Relaxed structures: NiMoO4

Films of NiMoO4 with (001) faces were cut to different thicknesses. Each has the bulk's composition, and bare surfaces. The in-plane lattice was held at the bulk's, and all atoms relaxed.

NiMoO4 (P2/c), spin-polarized, not the ground state, relaxed in PBEsol:
{"group": "P2/c", "cell": {"a": 4.507, "b": 5.611, "c": 4.853, "beta": 90.7}, "sites": [["Mo", "2f", 0.5, 0.3179, 0.25], ["Ni", "2e", 0, 0.1543, 0.75], ["O", "4g", 0.2374, 0.1198, 0.4099], ["O", "4g", 0.2746, 0.3894, 0.9282]]}

The (001) surface of NiMoO4 (P2/c), 4.9 Å film, spin-polarized, not the ground state, relaxed in PBEsol:
12
Lattice="4.5069 0 0 0 5.6106 0 0 0 17.1552" pbc="T T F"
O 3.335 0.336 6.4
O 3.004 3.153 6.532
Mo 2.673 1.633 7.401
Ni 4.043 4.55 7.41
O 1.046 0.962 7.88
O 1.013 3.702 8.177
O 3.434 1.909 8.978
O 3.401 4.649 9.275
Ni 0.404 1.061 9.746
Mo 1.774 3.977 9.755
O 1.442 2.458 10.623
O 1.112 5.275 10.755

The (001) surface of NiMoO4 (P2/c), 7.3 Å film, spin-polarized, not the ground state, relaxed in PBEsol:
18
Lattice="4.5069 0 0 0 5.6106 0 0 0 19.5816" pbc="T T F"
O 3.297 0.544 6.537
O 3.161 3.275 6.567
Mo 2.488 1.835 7.404
Ni 4.342 4.744 7.363
O 0.966 0.811 7.898
O 1.199 3.524 8.241
O 3.27 2.128 9.018
O 3.391 4.991 9.024
Ni 4.462 0.826 9.791
Mo 2.208 3.857 9.791
O 1.147 2.128 10.563
O 1.025 4.991 10.558
O 3.217 3.524 11.341
O 3.451 0.811 11.683
Mo 1.928 1.835 12.178
Ni 0.074 4.744 12.219
O 1.12 0.544 13.044
O 1.256 3.275 13.015

The (001) surface of NiMoO4 (P2/c), 9.7 Å film, spin-polarized, not the ground state, relaxed in PBEsol:
24
Lattice="4.5069 0 0 0 5.6106 0 0 0 22.008" pbc="T T F"
O 3.268 0.381 6.457
O 2.999 3.142 6.511
Mo 2.51 1.665 7.386
Ni 4.215 4.602 7.353
O 0.925 0.793 7.859
O 1.082 3.503 8.241
O 3.269 2.058 8.974
O 3.322 4.87 9.038
Ni 0.014 0.808 9.732
Mo 2.017 3.765 9.771
O 1.213 2.167 10.598
O 0.98 4.964 10.585
O 3.406 0.647 11.423
O 3.174 3.444 11.41
Mo 2.369 1.846 12.237
Ni 4.372 4.802 12.276
O 1.064 0.741 12.97
O 1.118 3.553 13.034
O 3.304 2.108 13.767
O 3.461 4.817 14.149
Mo 1.876 3.945 14.622
Ni 0.171 1.008 14.655
O 1.388 2.469 15.497
O 1.118 5.23 15.551
